Relaxed structures: TaNbO4

In TaNbO4, a fraction x of the Nb atoms was replaced by W. Every composition used one cell of 12 atoms with 2 of these sites, and the atoms and the lattice relaxed.

TaNbO4 (Pmmm), unstable to distortion according to a learned potential, relaxed in LDA (SIESTA):
{"group": "Pmmm", "cell": {"a": 2.859, "b": 6.92, "c": 6.923}, "sites": [["Nb", "1a", 0, 0, 0], ["Nb", "1f", 0.5, 0.5, 0], ["O", "2o", 0.5, 0.2121, 0], ["O", "2p", 0.5, 0.2886, 0.5], ["O", "2q", 0, 0, 0.293], ["O", "2r", 0, 0.5, 0.216], ["Ta", "1d", 0.5, 0, 0.5], ["Ta", "1g", 0, 0.5, 0.5]]}

Ta2NbWO8 (Pmmm), unstable to distortion according to a learned potential, relaxed in PBEsol (VASP):
{"group": "Pmmm", "cell": {"a": 2.819, "b": 6.992, "c": 7.009}, "sites": [["Nb", "1d", 0.5, 0, 0.5], ["O", "2m", 0, 0.2845, 0], ["O", "2n", 0, 0.2164, 0.5], ["O", "2s", 0.5, 0, 0.211], ["O", "2t", 0.5, 0.5, 0.2874], ["Ta", "1f", 0.5, 0.5, 0], ["Ta", "1g", 0, 0.5, 0.5], ["W", "1a", 0, 0, 0]]}

Ta2NbWO8 (Pmmm), unstable to distortion according to a learned potential, relaxed in LDA (SIESTA):
{"group": "Pmmm", "cell": {"a": 2.797, "b": 6.934, "c": 6.95}, "sites": [["Nb", "1d", 0.5, 0, 0.5], ["O", "2m", 0, 0.2849, 0], ["O", "2n", 0, 0.2173, 0.5], ["O", "2s", 0.5, 0, 0.2104], ["O", "2t", 0.5, 0.5, 0.2871], ["Ta", "1f", 0.5, 0.5, 0], ["Ta", "1g", 0, 0.5, 0.5], ["W", "1a", 0, 0, 0]]}

TaWO4 (Pmmm), relaxed in PBEsol (VASP):
{"group": "Pmmm", "cell": {"a": 2.77, "b": 7.011, "c": 7.02}, "sites": [["O", "2o", 0.5, 0.2164, 0], ["O", "2p", 0.5, 0.286, 0.5], ["O", "2q", 0, 0, 0.2828], ["O", "2r", 0, 0.5, 0.2153], ["Ta", "1d", 0.5, 0, 0.5], ["Ta", "1g", 0, 0.5, 0.5], ["W", "1a", 0, 0, 0], ["W", "1f", 0.5, 0.5, 0]]}

TaWO4 (Pmmm), relaxed in LDA (SIESTA):
{"group": "Pmmm", "cell": {"a": 2.746, "b": 6.943, "c": 6.954}, "sites": [["O", "2o", 0.5, 0.2164, 0], ["O", "2p", 0.5, 0.2859, 0.5], ["O", "2q", 0, 0, 0.2831], ["O", "2r", 0, 0.5, 0.2155], ["Ta", "1d", 0.5, 0, 0.5], ["Ta", "1g", 0, 0.5, 0.5], ["W", "1a", 0, 0, 0], ["W", "1f", 0.5, 0.5, 0]]}
